Hexagonal Co7Si4 from first principles

Co7Si4 was modelled from Ni7Si4 (P-6m2; itself made from Ni7Ge4 by substitution) by replacing Ni by Co.

How was it computed?
PBE: plane-wave DFT (VASP), gave the structure
MACE-MPA-0: machine-learned potential, relaxed for itself
rSCAN: meta-GGA DFT (VASP), relaxed for itself

Computing times, on virtual CPUs of a shared server
Method | k-points | One run
PBE (VASP) | 9×9×3 | 5.8 min on 1 CPU
rSCAN (VASP) | 9×9×3 | 4.2 min on 8 CPUs
MACE-MPA-0 | n/a | under 1 s on 1 CPU
One run is the wall time to compute the 11-atom cell from scratch, at fixed geometry with those k-points, plus any analysis of its bands, orbitals and charges, which differs between methods.

The density of states is a broadened average over interpolated bands, and can be 20% or more from the value at the Fermi level itself. Bulk Co7Si4 was computed with parallel spins. At its relaxed geometry under PBE, the lower of two antiparallel starts ends within 15 meV per magnetic atom, so the true order is left open.

Where are the atoms?
data_Co7Si4
_symmetry_space_group_name_H-M 'P-6m2'
_symmetry_Int_Tables_number 187
_cell_length_a 3.846
_cell_length_b 3.846
_cell_length_c 9.731
_cell_angle_alpha 90
_cell_angle_beta 90
_cell_angle_gamma 120
loop_
_atom_site_label
_atom_site_fract_x
_atom_site_fract_y
_atom_site_fract_z
Si1 0.3333 0.6667 0.2547
Si2 0 0 0
Si3 0 0 0.5
Co1 0.6667 0.3333 0.3719
Co2 0.6667 0.3333 0.1182
Co3 0.3333 0.6667 0.5
Co4 0 0 0.2371

What does the calculation predict?
Formation energy (eV/atom): PBE gives −0.359, MACE-MPA-0 gives −0.372
Spin moment per atom (μB): PBE gives 0.20, rSCAN gives 0.53
Volume per atom (Å³): PBE gives 11.33, MACE-MPA-0 gives 11.44
Bulk modulus (GPa): MACE-MPA-0 gives 216
Density of states within 0.4 eV of E_F (states/eV per atom): PBE gives 1.03, rSCAN gives 0.77

It has no band gap in PBE, and the states at the Fermi level are mainly Co d.

What is known of its stability?
At 0 K, MACE-MPA-0 finds no imaginary vibration in a supercell of 44 atoms.